Crystal record: AlTaCo6 (P4/mmm)

This crystal was built from TiTaCo6 (P4/mmm; itself made from TiCo3 by substitution) by replacing Ti by Al.

VASP relaxed the cell in LDA, with PBE PAW potentials (Al, Co, Ta_pv), a 450 eV cutoff, Gaussian smearing of 0.1 eV. That geometry also served for r2SCAN (VASP). A copy was also relaxed with the machine-learned potential SevenNet-l3i5.

Computing times, on virtual CPUs of a shared server
Method | k-points | One run
LDA (VASP) | 10×10×5 | 3.3 min on 2 CPUs
r2SCAN (VASP) | 10×10×5 | 7.4 min on 6 CPUs
SevenNet-l3i5 | n/a | under 1 s on 1 CPU
One run is the wall time to compute the 8-atom cell from scratch, at fixed geometry with those k-points, plus any analysis of its bands, orbitals and charges, which differs between methods.

The density of states is a broadened average over interpolated bands, and can be 20% or more from the value at the Fermi level itself. Bulk AlTaCo6 was computed with parallel spins. At its relaxed geometry under LDA, the lower of two antiparallel starts ends within 15 meV per magnetic atom, so the true order is left open.

data_AlTaCo6
_symmetry_space_group_name_H-M 'P4/mmm'
_symmetry_Int_Tables_number 123
_cell_length_a 3.544
_cell_length_b 3.544
_cell_length_c 6.902
_cell_angle_alpha 90
_cell_angle_beta 90
_cell_angle_gamma 90
loop_
_atom_site_label
_atom_site_fract_x
_atom_site_fract_y
_atom_site_fract_z
Al1 0 0 0.5
Co1 0.5 0.5 0
Co2 0 0.5 0.2593
Co3 0.5 0.5 0.5
Ta1 0 0 0

At 0 K, SevenNet-l3i5 finds no imaginary vibration in a supercell of 32 atoms.

Formation energy (eV/atom): LDA gives −0.292, SevenNet-l3i5 gives −0.295
Spin moment per atom (μB): LDA gives 0.17, r2SCAN gives 0.72
Volume per atom (Å³): LDA gives 10.84, SevenNet-l3i5 gives 11.78
Bulk modulus (GPa): SevenNet-l3i5 gives 203
Density of states at E_F (states/eV per atom): LDA gives 1.29, r2SCAN gives 0.81

It has no band gap in LDA, and the states at the Fermi level are mainly Co d.